PdNiTe2Se2 (P2/m)

PdNiTe2Se2 was derived from PdNiTe4 (P2/m; itself made from NiTe2 by substitution) by making a 1 + 1 superlattice of Te and Se (010) planes ({11-20} on the underlying hexagonal axes).

Quantum ESPRESSO relaxed the cell in PBEsol, with GBRV 1.5 ultrasoft PBEsol pseudopotentials, cutoffs of 45 Ry for the orbitals and 360 Ry for the density, and Gaussian smearing of 0.1 eV. A copy was also relaxed with the machine-learned potential PET-OMat-S.

Computing times, on virtual CPUs of a shared server
Method | k-points | One run
PBEsol (Quantum ESPRESSO) | 10×8×6 | 4.3 min on 8 CPUs
r2SCAN (VASP) | 10×8×6 | not given
PET-OMat-S | n/a | under 1 s on 1 CPU
One run is the wall time to compute the 6-atom cell from scratch, at fixed geometry with those k-points, plus any analysis of its bands, orbitals and charges, which differs between methods.

The density of states is a broadened average over interpolated bands, and can be 20% or more from the value at the Fermi level itself. The properties listed below are for a state with no moment on Ni.

The crystal is monoclinic (P2/m). Its primitive cell in extended XYZ format, in Å:
6
Lattice="0 0 -3.7902 -0.1014 -4.9776 0 -6.6399 -0.1727 0" pbc="T T T"
Ni -3.32 -0.086 -1.895
Pd 0 0 0
Se -1.368 -3.869 -1.895
Se -5.373 -1.281 -1.895
Te -2.271 -1.476 0
Te -4.471 -3.674 0

At 0 K, local-orbital PBE in the program CP2K finds no imaginary vibration at the zone centre.

Property | Method and value
Formation energy (eV/atom) | PBEsol gives −0.287, PET-OMat-S gives −0.280
Volume per atom (Å³) | PBEsol gives 20.87, PET-OMat-S gives 22.09
Bulk modulus (GPa) | PET-OMat-S gives 53
Density of states within 0.4 eV of E_F (states/eV per atom) | PBEsol gives 0.48
Shear modulus (GPa) | PET-OMat-S gives 23

It has no band gap in PBEsol.